Relaxed structures: RbTl3I4

One point defect at a time was put into RbTl3I4: Rb vacancy; I vacancy (next to 1 Rb and 5 Tl). The perfect cell has 32 atoms. Its lattice was held, and the atoms relaxed.

RbTl3I4 (Cmmm), relaxed in r2SCAN:
{"group": "Cmmm", "cell": {"a": 10.102, "b": 14.278, "c": 5.047}, "sites": [["I", "4h", 0.2427, 0.5, 0.5], ["I", "4i", 0, 0.2535, 0], ["Rb", "2a", 0, 0, 0], ["Tl", "2b", 0, 0.5, 0], ["Tl", "4f", 0.25, 0.25, 0.5]]}

A neutral Rb vacancy in RbTl3I4 (Cmmm), 32-atom cell, relaxed in r2SCAN:
{"group": "Immm", "cell": {"a": 10.102, "b": 14.278, "c": 20.186}, "sites": [["I", "4g", 0, 0.252, 0], ["I", "4h", 0, 0.2528, 0.5], ["I", "8l", 0, 0.2545, 0.2503], ["I", "8m", 0.2373, 0.5, 0.3732], ["I", "8m", 0.2427, 0.5, 0.1262], ["Rb", "2c", 0, 0, 0.5], ["Rb", "4i", 0, 0, 0.2474], ["Tl", "2b", 0, 0.5, 0.5], ["Tl", "2d", 0, 0.5, 0], ["Tl", "4j", 0, 0.5, 0.2532], ["Tl", "16o", 0.2444, 0.2458, 0.1226]]}

A neutral Rb vacancy in RbTl3I4 (Cmmm), 32-atom cell, relaxed in PBEsol:
{"group": "Immm", "cell": {"a": 9.891, "b": 13.969, "c": 19.742}, "sites": [["I", "4g", 0, 0.2515, 0], ["I", "4h", 0, 0.2551, 0.5], ["I", "8l", 0, 0.2546, 0.2511], ["I", "8m", 0.2406, 0.5, 0.1263], ["I", "8m", 0.2421, 0.5, 0.3781], ["Rb", "2c", 0, 0, 0.5], ["Rb", "4i", 0, 0, 0.2469], ["Tl", "2b", 0, 0.5, 0.5], ["Tl", "2d", 0, 0.5, 0], ["Tl", "4j", 0, 0.5, 0.2557], ["Tl", "16o", 0.244, 0.246, 0.123]]}

A neutral I vacancy (next to 1 Rb and 5 Tl) in RbTl3I4 (Cmmm), 32-atom cell, relaxed in r2SCAN:
{"group": "Imm2", "cell": {"a": 10.102, "b": 20.186, "c": 14.278}, "sites": [["I", "2a", 0, 0, 0.2504], ["I", "2a", 0, 0, 0.7441], ["I", "2b", 0, 0.5, 0.2618], ["I", "4d", 0, 0.2429, 0.2519], ["I", "4d", 0, 0.2512, 0.7453], ["I", "8e", 0.2394, 0.3762, 0.4998], ["I", "8e", 0.2449, 0.1247, 0.4988], ["Rb", "2a", 0, 0, 0.9971], ["Rb", "2b", 0, 0.5, 0.0057], ["Rb", "4d", 0, 0.2483, 0.9989], ["Tl", "2a", 0, 0, 0.4981], ["Tl", "2b", 0, 0.5, 0.5289], ["Tl", "4d", 0, 0.2487, 0.4981], ["Tl", "8e", 0.2451, 0.3775, 0.7464], ["Tl", "8e", 0.2468, 0.3744, 0.25]]}

A neutral I vacancy (next to 1 Rb and 5 Tl) in RbTl3I4 (Cmmm), 32-atom cell, relaxed in PBEsol:
{"group": "Imm2", "cell": {"a": 9.891, "b": 19.742, "c": 13.969}, "sites": [["I", "2a", 0, 0, 0.2569], ["I", "2a", 0, 0, 0.7489], ["I", "2b", 0, 0.5, 0.734], ["I", "4d", 0, 0.2439, 0.748], ["I", "4d", 0, 0.2512, 0.256], ["I", "8e", 0.2378, 0.3762, 0.5005], ["I", "8e", 0.243, 0.1248, 0.5013], ["Rb", "2a", 0, 0, 0.003], ["Rb", "2b", 0, 0.5, 0.9921], ["Rb", "4d", 0, 0.2483, 0.0019], ["Tl", "2a", 0, 0, 0.5022], ["Tl", "2b", 0, 0.5, 0.4708], ["Tl", "4d", 0, 0.249, 0.502], ["Tl", "8e", 0.2476, 0.3746, 0.7502], ["Tl", "8e", 0.2476, 0.3762, 0.2535]]}
